Crystal record: Ba3Si2Ge2 (Immm)

Ba3Si2Ge2 was built from Ba3Al2Ge2 (Immm) by replacing Al by Si.

The DFT code relaxed the cell in PBEsol, with the DFT code's soft PAW datasets, plane waves to 420 eV, Gaussian smearing of 0.1 eV. A copy was also relaxed with the hybrid HSE06, the machine-learned potential PET-MAD-S 1.6 and r2SCAN.

Computing times, on virtual CPUs of a shared AMD EPYC server
Method | k-points | One run
PBEsol | 9×9×9 | 73 s on 1 CPU
r2SCAN | 9×9×9 | 71 s on 1 CPU
HSE06 | 7×7×7 | 55 s on 8 CPUs
PET-MAD-S 1.6 | n/a | under 1 s on 1 CPU
One run is the wall time to compute the 7-atom cell from scratch, at fixed geometry with those k-points, plus any analysis of its bands, orbitals and charges, which differs between methods.

HSE06 tends to make a metal's bands too wide and its moments too large, so a GGA is often nearer to measurement. The density of states is a broadened average over interpolated bands, and can be 20% or more from the value at the Fermi level itself.

Property | PBEsol | HSE06 | PET-MAD-S 1.6 | r2SCAN
Formation energy (eV/atom) | −0.561 | −0.516 | −0.599 | −0.581
Volume per atom (Å³) | 28.15 | 29.31 | 29.43 | 29.40
Bulk modulus (GPa) | 42 | n/a | n/a | n/a
Density of states at E_F (states/eV per atom) | 0.59 | 0.43 | n/a | 0.50
Shear modulus (GPa) | 22 | n/a | n/a | n/a
Debye temperature from elasticity (K) | 227 | n/a | n/a | n/a
Highest phonon at Γ (cm⁻¹) | 385 | 392 | 390 | 379

It has no band gap in PBEsol. It has none in HSE06 either.

At 0 K, PBEsol finds no imaginary vibration at the zone centre, though r2SCAN finds a vibration that is very soft or unstable.

The crystal is orthorhombic (Immm). Its primitive cell in extended XYZ format, in Å:
7
Lattice="-4.1339 0 0 0 4.9848 0 2.0669 -2.4924 -9.5639" pbc="T T T"
Si -2.067 2.492 -1.195
Si 0 0 -8.369
Ge 0 2.492 -2.557
Ge -2.067 0 -7.007
Ba 0 0 0
Ba 0 2.492 -6.06
Ba -2.067 0 -3.504